Relaxed structures: Ag2O3

In Ag2O3, a fraction x of the Ag atoms was replaced by Au. Every composition used one cell of 10 atoms with 4 of these sites, and the atoms and the lattice relaxed.

Ag2O3 (Fdd2), relaxed in HSE06 (VASP):
{"group": "Fdd2", "cell": {"a": 10.446, "b": 12.758, "c": 3.802}, "sites": [["Ag", "16b", 0.1168, 0.2038, 0.9977], ["O", "8a", 0, 0, 0.0669], ["O", "16b", 0.0185, 0.3319, 0.1292]]}

AgAuO3 (Cc), relaxed in PBEsol (VASP):
{"group": "Cc", "cell": {"a": 3.791, "b": 12.862, "c": 5.502, "beta": 108.06}, "sites": [["Ag", "4a", 0.2356, 0.3278, 0.7328], ["Au", "4a", 0.0099, 0.08, 0.7649], ["O", "4a", 0.1978, 0.1306, 0.4949], ["O", "4a", 0.2253, 0.2046, 0.9698], ["O", "4a", 0.2772, 0.4601, 0.5377]]}

AgAuO3 (Cc), relaxed in r2SCAN (VASP):
{"group": "Cc", "cell": {"a": 3.782, "b": 12.951, "c": 5.527, "beta": 107.53}, "sites": [["Ag", "4a", 0.2349, 0.3279, 0.7335], ["Au", "4a", 0.0098, 0.0801, 0.7648], ["O", "4a", 0.1966, 0.1308, 0.4933], ["O", "4a", 0.2261, 0.2043, 0.9683], ["O", "4a", 0.2784, 0.4602, 0.5401]]}

AgAu3O6 (P1), relaxed in PBEsol (VASP):
10
Lattice="0.0332 0.0121 3.8597 -5.2537 0.0413 -1.9769 0.0415 -6.4185 -1.9514" pbc="T T T"
Ag -3.795 -5.772 -2.957
O -5.07 -4.205 -2.486
Au -4.012 -2.588 -1.98
O -2.391 -5.358 -1.455
O -5.159 -6.357 -0.349
O -2.583 -3.24 0.675
Au -1.369 -0.564 0.956
O -0.165 -2.124 1.411
Au -1.182 -3.773 1.941
O -2.77 -1.033 2.355

AgAu3O6 (P1), relaxed in r2SCAN (VASP):
10
Lattice="0.0395 0.0126 3.8526 -5.2983 0.0448 -1.9815 0.043 -6.4599 -1.9484" pbc="T T T"
Ag -3.829 -5.809 -2.956
O -5.102 -4.228 -2.497
Au -4.045 -2.606 -1.981
O -2.4 -5.393 -1.457
O -5.192 -6.389 -0.356
O -2.598 -3.26 0.675
Au -1.377 -0.565 0.953
O -0.173 -2.136 1.404
Au -1.189 -3.794 1.938
O -2.799 -1.038 2.345

Au2O3 (Fdd2), relaxed in HSE06 (VASP):
{"group": "Fdd2", "cell": {"a": 10.507, "b": 12.816, "c": 3.953}, "sites": [["Au", "16b", 0.1164, 0.2956, 0.504], ["O", "8a", 0, 0, 0.9472], ["O", "16b", 0.0201, 0.1685, 0.362]]}
